Relaxed structures: La2GaAlO6

Films of La2GaAlO6 with (11-20) faces were cut to different thicknesses. Each has the bulk's composition, and bare surfaces. The in-plane lattice was held at the bulk's, and all atoms relaxed.

La2GaAlO6 (R-3), relaxed in LDA (VASP):
{"group": "R-3", "cell": {"a": 5.392, "c": 13.057}, "sites": [["Al", "3a", 0, 0, 0], ["Ga", "3b", 0, 0, 0.5], ["La", "6c", 0, 0, 0.2499], ["O", "18f", 0.0066, 0.5535, 0.7487]]}

The (11-20) surface of La2GaAlO6 (R-3), 5.4 Å film, relaxed in LDA (VASP):
20
Lattice="5.3512 0 0 -0.0826 7.5964 0 0 0 18.1748" pbc="T T F"
O 4.329 0 6.739
O 1.007 3.803 6.829
La 5.326 1.908 7.648
La 5.281 5.688 7.642
Ga 2.868 0.001 7.879
O 2.628 1.94 7.852
Al 2.424 3.799 7.938
O 2.602 5.657 7.877
O 1.097 0 8.625
O 4.154 3.793 8.609
O 1.537 3.798 9.55
O 3.831 0.005 9.566
Al 0.128 7.595 10.237
O 0.006 1.858 10.323
Ga 5.117 3.797 10.296
O -0.05 5.737 10.298
La 2.66 1.89 10.527
La 2.622 5.707 10.533
O 1.545 7.592 11.346
O 3.656 3.798 11.435

The (11-20) surface of La2GaAlO6 (R-3), 8.1 Å film, relaxed in LDA (VASP):
30
Lattice="5.3512 0 0 -0.0826 7.5964 0 0 0 20.8709" pbc="T T F"
O 4.32 7.593 6.738
O 0.954 3.804 6.813
La -0.019 1.905 7.702
O 2.64 1.937 7.74
La -0.06 5.694 7.705
Ga 2.857 0.003 7.789
Al 2.439 3.798 7.846
O 2.606 5.661 7.775
O 4.131 3.791 8.705
O 1.137 0.01 8.786
O 3.822 0.011 9.434
O 1.546 3.786 9.421
Al 0 0 10.435
La 2.655 1.88 10.431
Ga -0.041 3.798 10.435
La 2.614 5.717 10.44
O 5.286 5.729 10.414
O -0.018 1.867 10.457
O 3.722 3.81 11.449
O 1.446 7.585 11.437
O 4.131 7.586 12.085
O 1.137 3.805 12.166
Al 2.829 3.798 13.025
O 2.663 1.935 13.096
O 2.629 5.659 13.131
Ga 2.412 7.593 13.082
La 5.329 1.902 13.166
La 5.287 5.691 13.169
O 0.948 0.003 14.133
O 4.314 3.792 14.058

The (11-20) surface of La2GaAlO6 (R-3), 10.8 Å film, relaxed in LDA (VASP):
40
Lattice="5.3512 0 0 -0.0826 7.5964 0 0 0 23.5671" pbc="T T F"
O 4.327 7.591 6.743
O 0.941 3.809 6.818
La -0.021 1.905 7.707
O 2.641 1.941 7.725
La -0.062 5.696 7.719
Ga 2.862 0.008 7.796
Al 2.429 3.796 7.85
O 2.607 5.66 7.787
O 4.116 3.784 8.737
O 1.145 0.02 8.801
O 3.823 0.022 9.433
O 1.537 3.777 9.417
Al 0.024 0 10.428
La 2.654 1.89 10.449
Ga 5.276 3.8 10.43
La 2.613 5.707 10.444
O 5.288 5.73 10.381
O -0.017 1.867 10.458
O 1.475 7.574 11.495
O 3.703 3.824 11.553
O 4.2 7.57 12.014
O 1.077 3.821 12.072
La -0.019 1.908 13.118
O 2.651 1.931 13.109
Al 2.611 3.799 13.139
La -0.061 5.687 13.123
Ga 2.627 7.595 13.137
O 2.615 5.664 13.186
O 4.162 3.776 14.134
O 1.097 0.021 14.151
O 3.87 0.014 14.83
O 1.489 3.779 14.767
Al 0.206 0.002 15.717
O -0.007 1.857 15.842
Ga 5.123 3.791 15.771
O -0.055 5.735 15.78
La 2.614 5.698 15.848
La 2.655 1.893 15.86
O 1.611 7.585 16.749
O 3.576 3.804 16.824
